Relaxed structures: Pb5SnSSe5

One point defect at a time was put into Pb5SnSSe5: Se vacancy (site 2 of 5); S-on-Se antisite (site 3 of 5). The perfect cell has 36 atoms. Its lattice was held, and the atoms relaxed.

Pb5SnSSe5 (P1), relaxed in HSE06:
36
Lattice="2.0211 4.3224 -8.4254 -9.4901 -2.1612 0.0259 -2.0211 8.6449 8.4254" pbc="T T T"
Pb -4.933 4.32 -5.698
Se -2.052 4.324 -4.906
Pb -8.427 2.159 -4.215
Se -5.537 2.162 -3.481
Se -5.537 6.485 -3.481
Pb -2.442 2.161 -2.785
Pb -2.442 6.484 -2.785
Se 0.466 2.163 -2.002
Se 0.466 6.486 -2.002
Se 0.466 10.808 -2.002
Pb -5.94 -0.001 -1.38
Pb -5.94 4.322 -1.38
Pb -5.94 8.644 -1.38
Se -3.043 0.002 -0.68
Se -3.043 4.324 -0.68
Se -3.043 8.646 -0.68
Sn -9.312 2.157 0.011
Sn -9.312 6.479 0.011
Sn -9.312 10.802 0.011
S -6.668 2.162 0.715
S -6.668 6.484 0.715
S -6.668 10.806 0.715
Pb -3.434 2.161 1.394
Pb -3.434 6.484 1.394
Pb -3.434 10.806 1.394
Se -0.567 2.164 2.119
Se -0.567 6.487 2.119
Se -0.567 10.809 2.119
Pb -6.954 4.32 2.727
Pb -6.954 8.643 2.727
Se -4.073 4.324 3.519
Se -4.073 8.647 3.519
Pb -10.448 2.159 4.211
Pb -10.448 6.481 4.211
Se -7.558 6.485 4.945
Pb -4.463 6.484 5.641

Pb5SnSSe5 (P1), relaxed in PBEsol:
36
Lattice="1.9619 4.2701 -8.3163 -9.3122 -2.135 0.0017 -1.9619 8.5402 8.3163" pbc="T T T"
Pb -4.899 4.269 -5.627
Se -1.978 4.27 -4.849
Pb -8.317 2.135 -4.17
Se -5.401 2.136 -3.454
Se -5.401 6.406 -3.454
Pb -2.44 2.134 -2.766
Pb -2.44 6.405 -2.766
Se -8.815 0 -2.007
Se -8.815 4.27 -2.007
Se -8.815 8.54 -2.007
Pb -5.865 0 -1.337
Pb -5.865 4.27 -1.337
Pb -5.865 8.54 -1.337
Se -2.88 0 -0.666
Se -2.88 4.27 -0.666
Se -2.88 8.54 -0.666
Sn -9.237 2.135 0.005
Sn -9.237 6.405 0.005
Sn -9.237 10.675 0.005
S -6.445 2.136 0.689
S -6.445 6.406 0.689
S -6.445 10.676 0.689
Pb -3.482 2.135 1.363
Pb -3.482 6.405 1.363
Pb -3.482 10.675 1.363
Se -0.522 2.136 2.041
Se -0.522 6.406 2.041
Se -0.522 10.676 2.041
Pb -6.861 4.269 2.689
Pb -6.861 8.539 2.689
Se -3.94 4.27 3.467
Se -3.94 8.54 3.467
Pb -10.279 2.135 4.146
Pb -10.279 6.405 4.146
Se -7.363 6.406 4.862
Pb -4.402 6.405 5.55

A neutral Se vacancy (site 2 of 5) in Pb5SnSSe5 (P1), 36-atom cell, relaxed in HSE06:
35
Lattice="2.0211 4.3224 -8.4254 -9.4901 -2.1612 0.0259 -2.0211 8.6449 8.4254" pbc="T T T"
Sn -7.306 2.206 -8.319
Pb -4.905 4.455 -5.695
Se -1.892 4.302 -4.929
Pb -8.475 6.5 -4.144
Pb -8.338 2.208 -3.991
Se -5.448 6.35 -3.52
Pb -2.522 6.49 -2.793
Pb -2.466 2.187 -2.711
Se 0.45 2.138 -2.139
Se -8.902 4.24 -2.076
Se -8.975 8.581 -2.087
Pb -6.017 3.992 -1.509
Pb -5.982 0.335 -1.423
Pb -6.049 8.693 -1.306
Se -3.065 0.02 -0.753
Se -2.858 4.297 -0.691
Se -2.93 8.629 -0.702
Sn -0.097 4.34 0.082
Sn -9.506 6.565 0.104
S -6.415 2.041 0.731
S -6.66 10.691 0.653
S -6.603 6.667 0.927
Pb -3.62 6.522 1.428
Pb -3.521 10.851 1.395
Pb -3.498 2.141 1.453
Se -9.911 -0.054 2.044
Se -0.542 6.44 2.035
Se -0.563 10.749 1.974
Pb -6.992 8.661 2.702
Pb -7.03 4.439 2.801
Se -4.013 4.31 3.498
Se -4.021 8.64 3.468
Pb -1.028 8.651 4.246
Se -7.532 6.406 4.931
Pb -4.561 6.505 5.653

A neutral Se vacancy (site 2 of 5) in Pb5SnSSe5 (P1), 36-atom cell, relaxed in PBEsol:
35
Lattice="1.9619 4.2701 -8.3163 -9.3122 -2.135 0.0017 -1.9619 8.5402 8.3163" pbc="T T T"
Pb -4.863 4.29 -5.556
Se -1.874 4.247 -4.817
Pb -8.191 2.17 -4.059
Pb -8.313 6.417 -4.144
Se -5.361 6.353 -3.46
Pb -2.626 2.175 -2.759
Pb -2.414 6.407 -2.749
Se 0.43 2.155 -2.067
Se -8.756 4.247 -2.021
Se -8.811 8.534 -2.029
Pb -5.805 4.007 -1.529
Pb -5.937 0.055 -1.326
Pb -5.885 8.557 -1.323
Se -2.903 0.015 -0.694
Se -2.873 4.255 -0.67
Se -2.876 8.542 -0.674
Sn -9.277 -2.11 0.013
Sn -9.259 2.127 0.034
Sn -9.258 6.442 0.046
S -6.437 10.703 0.617
S -6.42 2.053 0.69
S -6.458 6.521 0.782
Pb -3.455 2.122 1.4
Pb -3.515 6.424 1.373
Pb -3.506 10.692 1.362
Se -9.781 -0.015 2.039
Se -0.505 6.403 2.026
Se -0.525 10.68 1.998
Pb -6.871 4.291 2.711
Pb -6.879 8.516 2.65
Se -3.921 4.267 3.46
Se -3.951 8.555 3.456
Pb -0.999 8.559 4.159
Se -7.366 6.402 4.833
Pb -4.425 6.421 5.555

A neutral Se vacancy (site 2 of 5) in Pb5SnSSe5 (P1), 36-atom cell, relaxed in r2SCAN:
35
Lattice="2.0277 4.3258 -8.4333 -9.5016 -2.1629 0.0306 -2.0277 8.6517 8.4333" pbc="T T T"
Sn -7.312 2.218 -8.322
Pb -4.901 4.439 -5.683
Se -1.874 4.304 -4.929
Pb -8.487 6.505 -4.141
Pb -8.312 2.206 -3.987
Se -5.453 6.355 -3.515
Pb -2.522 6.496 -2.793
Pb -2.483 2.19 -2.726
Se 0.439 2.129 -2.147
Se -8.909 4.241 -2.071
Se -8.984 8.581 -2.087
Pb -6.022 4.003 -1.502
Pb -5.995 0.337 -1.421
Pb -6.053 8.698 -1.308
Se -3.078 0.02 -0.758
Se -2.853 4.3 -0.689
Se -2.931 8.635 -0.703
Sn -0.097 4.352 0.089
Sn -0.019 8.738 0.076
S -6.418 2.032 0.75
S -6.67 10.71 0.652
S -6.615 6.679 0.932
Pb -3.636 6.525 1.423
Pb -3.533 10.866 1.396
Pb -3.503 2.141 1.46
Se -9.914 -0.061 2.05
Se -0.543 6.437 2.031
Se -0.567 10.756 1.973
Pb -7.006 8.682 2.722
Pb -7.044 4.438 2.8
Se -4.021 4.313 3.5
Se -4.03 8.647 3.469
Pb -1.033 8.662 4.251
Se -7.545 6.412 4.934
Pb -4.57 6.513 5.659

A neutral S-on-Se antisite (site 3 of 5) in Pb5SnSSe5 (P1), 36-atom cell, relaxed in HSE06:
36
Lattice="2.0211 4.3224 -8.4254 -9.4901 -2.1612 0.0259 -2.0211 8.6449 8.4254" pbc="T T T"
Pb -4.937 4.324 -5.705
Se -2.058 4.329 -4.901
Pb -8.43 2.159 -4.233
Se -5.538 2.155 -3.501
Se -5.509 6.49 -3.479
Pb -2.446 2.159 -2.791
Pb -2.371 6.488 -2.753
Se 0.46 2.159 -2.005
Se 0.465 10.781 -2
S 0.451 6.517 -1.904
Pb -5.944 0 -1.39
Pb -5.959 4.329 -1.391
Pb -5.933 8.635 -1.387
Se -3.051 0.001 -0.678
Se -3.08 4.327 -0.686
Se -3.042 8.639 -0.673
Sn -9.297 6.395 -0.069
Sn -9.302 2.234 -0.029
Sn -9.311 10.815 0.009
S -6.683 2.182 0.702
S -6.655 6.461 0.694
S -6.676 10.812 0.715
Pb -3.423 2.163 1.391
Pb -3.448 6.474 1.398
Pb -3.431 10.813 1.402
Se -0.568 2.163 2.109
Se -0.573 6.446 2.15
Se -0.585 10.846 2.166
Pb -6.945 4.317 2.731
Pb -6.964 8.643 2.717
Se -4.064 4.317 3.534
Se -4.083 8.644 3.522
Pb -10.431 2.152 4.21
Pb -10.451 6.494 4.216
Se -7.563 6.487 4.944
Pb -4.458 6.483 5.643

A neutral S-on-Se antisite (site 3 of 5) in Pb5SnSSe5 (P1), 36-atom cell, relaxed in PBEsol:
36
Lattice="1.9619 4.2701 -8.3163 -9.3122 -2.135 0.0017 -1.9619 8.5402 8.3163" pbc="T T T"
Pb -4.899 4.272 -5.636
Se -1.985 4.276 -4.849
Pb -8.32 2.152 -4.171
Pb -8.303 6.375 -4.146
Se -5.411 2.137 -3.458
Se -5.372 6.407 -3.444
Pb -2.442 2.135 -2.771
Pb -2.373 6.402 -2.748
Se -8.823 0.009 -2.008
S -8.822 4.292 -1.953
Se -8.817 8.528 -1.994
Pb -5.906 4.271 -1.357
Pb -5.867 -0.002 -1.344
Pb -5.856 8.535 -1.343
Se -2.89 0.002 -0.665
Se -2.922 4.274 -0.675
Se -2.882 8.537 -0.661
Sn -9.216 6.332 -0.058
Sn -9.223 2.184 -0.039
Sn -9.232 10.675 0.007
S -6.47 2.144 0.683
S -6.45 6.398 0.689
S -6.457 10.679 0.692
Pb -3.47 2.141 1.354
Pb -3.476 6.397 1.363
Pb -3.467 10.676 1.363
Se -0.526 2.155 2.029
Se -0.526 6.378 2.075
Se -0.532 10.702 2.069
Pb -6.854 4.263 2.695
Pb -6.867 8.536 2.678
Se -3.93 4.267 3.478
Se -3.947 8.541 3.47
Pb -10.278 6.407 4.138
Se -7.368 6.407 4.866
Pb -4.397 6.405 5.549

A neutral S-on-Se antisite (site 3 of 5) in Pb5SnSSe5 (P1), 36-atom cell, relaxed in r2SCAN:
36
Lattice="2.0277 4.3258 -8.4333 -9.5016 -2.1629 0.0306 -2.0277 8.6517 8.4333" pbc="T T T"
Pb -4.94 4.328 -5.709
Se -2.059 4.332 -4.903
Pb -8.44 2.166 -4.227
Se -5.543 2.157 -3.501
Se -5.513 6.495 -3.48
Pb -2.447 2.161 -2.792
Pb -2.372 6.492 -2.756
Se 0.462 2.162 -2
Se 0.467 10.789 -1.996
S 0.453 6.52 -1.903
Pb -5.947 0 -1.389
Pb -5.962 4.331 -1.394
Pb -5.935 8.643 -1.387
Se -3.053 0.001 -0.675
Se -3.084 4.33 -0.683
Se -3.043 8.646 -0.67
Sn -9.306 6.404 -0.064
Sn -9.312 2.234 -0.026
Sn -9.323 10.822 0.012
S -6.692 2.183 0.704
S -6.665 6.467 0.696
S -6.683 10.82 0.717
Pb -3.434 2.165 1.392
Pb -3.456 6.479 1.4
Pb -3.44 10.82 1.403
Se -0.571 2.164 2.112
Se -0.576 6.452 2.154
Se -0.588 10.855 2.17
Pb -6.955 4.322 2.736
Pb -6.974 8.648 2.719
Se -4.07 4.32 3.541
Se -4.09 8.651 3.529
Pb -10.447 2.151 4.219
Pb -10.466 6.498 4.221
Se -7.573 6.492 4.951
Pb -4.466 6.488 5.65
